Relaxed structures: AuInAsCl

In AuInAsCl, every In atom was replaced by Al, Sc or Tl. Each began in the structure of AuInAsCl, and the atoms and the lattice relaxed within its symmetry.

AuInAsCl (P3m1), unstable to distortion according to a learned potential, relaxed in rev-vdW-DF2 (Quantum ESPRESSO):
{"group": "P3m1", "cell": {"a": 4.34, "c": 7.31}, "sites": [["As", "1a", 0, 0, 0.9175], ["Au", "1c", "2/3", "1/3", 0.9091], ["Cl", "1c", "2/3", "1/3", 0.3768], ["In", "1a", 0, 0, 0.5483]]}

AuScAsCl (P3m1), held on the lattice of AuInAsCl, relaxed in rev-vdW-DF2 (Quantum ESPRESSO):
{"group": "P3m1", "cell": {"a": 4.34, "c": 7.31}, "sites": [["As", "1a", 0, 0, 0.9226], ["Au", "1c", "2/3", "1/3", 0.8386], ["Cl", "1c", "2/3", "1/3", 0.413], ["Sc", "1a", 0, 0, 0.5774]]}
